Relaxed structures: AuIn2SnBi

Biaxial strain was applied to AuIn2SnBi in the (0001) plane. Positive strain is tensile. Indices refer to the conventional cell of the ordered crystal (P3m1). The atoms and the rest of the lattice relaxed, so that the only stress is the imposed one.

AuIn2SnBi (P3m1), relaxed in r2SCAN (VASP):
{"group": "P3m1", "cell": {"a": 4.544, "c": 7.665}, "sites": [["Au", "1b", "1/3", "2/3", 0.7693], ["Bi", "1c", "2/3", "1/3", 0.9625], ["In", "1a", 0, 0, 0.6455], ["In", "1b", "1/3", "2/3", 0.4007], ["Sn", "1a", 0, 0, 0.2219]]}

AuIn2SnBi (P3m1), relaxed in PBEsol (Quantum ESPRESSO):
{"group": "P3m1", "cell": {"a": 4.51, "c": 7.582}, "sites": [["Au", "1b", "1/3", "2/3", 0.7729], ["Bi", "1c", "2/3", "1/3", 0.9628], ["In", "1a", 0, 0, 0.6451], ["In", "1b", "1/3", "2/3", 0.4018], ["Sn", "1a", 0, 0, 0.2174]]}

AuIn2SnBi (P3m1), relaxed in LDA (VASP):
{"group": "P3m1", "cell": {"a": 4.452, "c": 7.552}, "sites": [["Au", "1b", "1/3", "2/3", 0.7721], ["Bi", "1c", "2/3", "1/3", 0.9627], ["In", "1a", 0, 0, 0.6428], ["In", "1b", "1/3", "2/3", 0.4028], ["Sn", "1a", 0, 0, 0.2196]]}

AuIn2SnBi (P3m1), relaxed in SCAN+rVV10 (VASP):
{"group": "P3m1", "cell": {"a": 4.477, "c": 7.624}, "sites": [["Au", "1b", "1/3", "2/3", 0.7701], ["Bi", "1c", "2/3", "1/3", 0.9595], ["In", "1a", 0, 0, 0.6431], ["In", "1b", "1/3", "2/3", 0.4052], ["Sn", "1a", 0, 0, 0.2222]]}

AuIn2SnBi (P3m1), relaxed in BLYP (SIESTA):
{"group": "P3m1", "cell": {"a": 4.805, "c": 8.065}, "sites": [["Au", "1b", "1/3", "2/3", 0.7666], ["Bi", "1c", "2/3", "1/3", 0.9834], ["In", "1a", 0, 0, 0.6592], ["In", "1b", "1/3", "2/3", 0.3928], ["Sn", "1a", 0, 0, 0.198]]}

AuIn2SnBi (P3m1), -1.5% biaxial strain in the (0001) plane, relaxed in r2SCAN (VASP):
{"group": "P3m1", "cell": {"a": 4.475, "c": 7.816}, "sites": [["Au", "1b", "1/3", "2/3", 0.7695], ["Bi", "1c", "2/3", "1/3", 0.9639], ["In", "1a", 0, 0, 0.6409], ["In", "1b", "1/3", "2/3", 0.4045], ["Sn", "1a", 0, 0, 0.2211]]}

AuIn2SnBi (P3m1), -1.5% biaxial strain in the (0001) plane, relaxed in PBEsol (Quantum ESPRESSO):
{"group": "P3m1", "cell": {"a": 4.443, "c": 7.746}, "sites": [["Au", "1b", "1/3", "2/3", 0.7724], ["Bi", "1c", "2/3", "1/3", 0.9635], ["In", "1a", 0, 0, 0.6409], ["In", "1b", "1/3", "2/3", 0.4056], ["Sn", "1a", 0, 0, 0.2176]]}

AuIn2SnBi (P3m1), -1.5% biaxial strain in the (0001) plane, relaxed in SCAN+rVV10 (VASP):
{"group": "P3m1", "cell": {"a": 4.407, "c": 7.795}, "sites": [["Au", "1b", "1/3", "2/3", 0.7702], ["Bi", "1c", "2/3", "1/3", 0.9576], ["In", "1a", 0, 0, 0.6388], ["In", "1b", "1/3", "2/3", 0.4113], ["Sn", "1a", 0, 0, 0.2221]]}

AuIn2SnBi (P3m1), -1.5% biaxial strain in the (0001) plane, relaxed in BLYP (SIESTA):
{"group": "P3m1", "cell": {"a": 4.735, "c": 8.221}, "sites": [["Au", "1b", "1/3", "2/3", 0.7686], ["Bi", "1c", "2/3", "1/3", 0.9827], ["In", "1a", 0, 0, 0.6546], ["In", "1b", "1/3", "2/3", 0.3969], ["Sn", "1a", 0, 0, 0.1971]]}

AuIn2SnBi (P3m1), +1.5% biaxial strain in the (0001) plane, relaxed in r2SCAN (VASP):
{"group": "P3m1", "cell": {"a": 4.611, "c": 7.531}, "sites": [["Au", "1b", "1/3", "2/3", 0.7689], ["Bi", "1c", "2/3", "1/3", 0.9594], ["In", "1a", 0, 0, 0.651], ["In", "1b", "1/3", "2/3", 0.3959], ["Sn", "1a", 0, 0, 0.2247]]}

AuIn2SnBi (P3m1), +1.5% biaxial strain in the (0001) plane, relaxed in PBEsol (Quantum ESPRESSO):
{"group": "P3m1", "cell": {"a": 4.578, "c": 7.446}, "sites": [["Au", "1b", "1/3", "2/3", 0.773], ["Bi", "1c", "2/3", "1/3", 0.9614], ["In", "1a", 0, 0, 0.6499], ["In", "1b", "1/3", "2/3", 0.3977], ["Sn", "1a", 0, 0, 0.218]]}

AuIn2SnBi (P3m1), +1.5% biaxial strain in the (0001) plane, relaxed in SCAN+rVV10 (VASP):
{"group": "P3m1", "cell": {"a": 4.541, "c": 7.495}, "sites": [["Au", "1b", "1/3", "2/3", 0.7685], ["Bi", "1c", "2/3", "1/3", 0.9565], ["In", "1a", 0, 0, 0.6498], ["In", "1b", "1/3", "2/3", 0.3991], ["Sn", "1a", 0, 0, 0.2261]]}

AuIn2SnBi (P3m1), +1.5% biaxial strain in the (0001) plane, relaxed in BLYP (SIESTA):
{"group": "P3m1", "cell": {"a": 4.879, "c": 7.893}, "sites": [["Au", "1b", "1/3", "2/3", 0.765], ["Bi", "1c", "2/3", "1/3", 0.9838], ["In", "1a", 0, 0, 0.6645], ["In", "1b", "1/3", "2/3", 0.3876], ["Sn", "1a", 0, 0, 0.199]]}

AuIn2SnBi (P3m1), +3% biaxial strain in the (0001) plane, relaxed in r2SCAN (VASP):
{"group": "P3m1", "cell": {"a": 4.679, "c": 7.411}, "sites": [["Au", "1b", "1/3", "2/3", 0.7681], ["Bi", "1c", "2/3", "1/3", 0.9565], ["In", "1a", 0, 0, 0.6576], ["In", "1b", "1/3", "2/3", 0.3901], ["Sn", "1a", 0, 0, 0.2276]]}

AuIn2SnBi (P3m1), +3% biaxial strain in the (0001) plane, relaxed in PBEsol (Quantum ESPRESSO):
{"group": "P3m1", "cell": {"a": 4.646, "c": 7.304}, "sites": [["Au", "1b", "1/3", "2/3", 0.7729], ["Bi", "1c", "2/3", "1/3", 0.9603], ["In", "1a", 0, 0, 0.6558], ["In", "1b", "1/3", "2/3", 0.3918], ["Sn", "1a", 0, 0, 0.2192]]}

AuIn2SnBi (P3m1), +3% biaxial strain in the (0001) plane, relaxed in LDA (VASP):
{"group": "P3m1", "cell": {"a": 4.586, "c": 7.288}, "sites": [["Au", "1b", "1/3", "2/3", 0.7719], ["Bi", "1c", "2/3", "1/3", 0.9596], ["In", "1a", 0, 0, 0.6533], ["In", "1b", "1/3", "2/3", 0.3936], ["Sn", "1a", 0, 0, 0.2215]]}

AuIn2SnBi (P3m1), +3% biaxial strain in the (0001) plane, relaxed in SCAN+rVV10 (VASP):
{"group": "P3m1", "cell": {"a": 4.608, "c": 7.396}, "sites": [["Au", "1b", "1/3", "2/3", 0.7691], ["Bi", "1c", "2/3", "1/3", 0.955], ["In", "1a", 0, 0, 0.6526], ["In", "1b", "1/3", "2/3", 0.398], ["Sn", "1a", 0, 0, 0.2254]]}

AuIn2SnBi (P3m1), +3% biaxial strain in the (0001) plane, relaxed in BLYP (SIESTA):
{"group": "P3m1", "cell": {"a": 4.951, "c": 7.728}, "sites": [["Au", "1b", "1/3", "2/3", 0.7645], ["Bi", "1c", "2/3", "1/3", 0.9841], ["In", "1a", 0, 0, 0.6695], ["In", "1b", "1/3", "2/3", 0.3824], ["Sn", "1a", 0, 0, 0.1994]]}

AuIn2SnBi (P3m1), +3% biaxial strain in the (0001) plane, other dimensions held, relaxed in r2SCAN (VASP):
{"group": "P3m1", "cell": {"a": 4.679, "c": 7.669}, "sites": [["Au", "1b", "1/3", "2/3", 0.7654], ["Bi", "1c", "2/3", "1/3", 0.9554], ["In", "1a", 0, 0, 0.6557], ["In", "1b", "1/3", "2/3", 0.3954], ["Sn", "1a", 0, 0, 0.2281]]}

AuIn2SnBi (P3m1), +3% biaxial strain in the (0001) plane, other dimensions held, relaxed in PBEsol (Quantum ESPRESSO):
{"group": "P3m1", "cell": {"a": 4.646, "c": 7.583}, "sites": [["Au", "1b", "1/3", "2/3", 0.7699], ["Bi", "1c", "2/3", "1/3", 0.9595], ["In", "1a", 0, 0, 0.6543], ["In", "1b", "1/3", "2/3", 0.398], ["Sn", "1a", 0, 0, 0.2183]]}

AuIn2SnBi (P3m1), +3% biaxial strain in the (0001) plane, other dimensions held, relaxed in SCAN+rVV10 (VASP):
{"group": "P3m1", "cell": {"a": 4.608, "c": 7.634}, "sites": [["Au", "1b", "1/3", "2/3", 0.7653], ["Bi", "1c", "2/3", "1/3", 0.9525], ["In", "1a", 0, 0, 0.6536], ["In", "1b", "1/3", "2/3", 0.3995], ["Sn", "1a", 0, 0, 0.2291]]}

AuIn2SnBi (P3m1), +3% biaxial strain in the (0001) plane, other dimensions held, relaxed in BLYP (SIESTA):
{"group": "P3m1", "cell": {"a": 4.951, "c": 8.06}, "sites": [["Au", "1b", "1/3", "2/3", 0.7548], ["Bi", "1c", "2/3", "1/3", 0.9925], ["In", "1a", 0, 0, 0.6774], ["In", "1b", "1/3", "2/3", 0.3845], ["Sn", "1a", 0, 0, 0.1908]]}
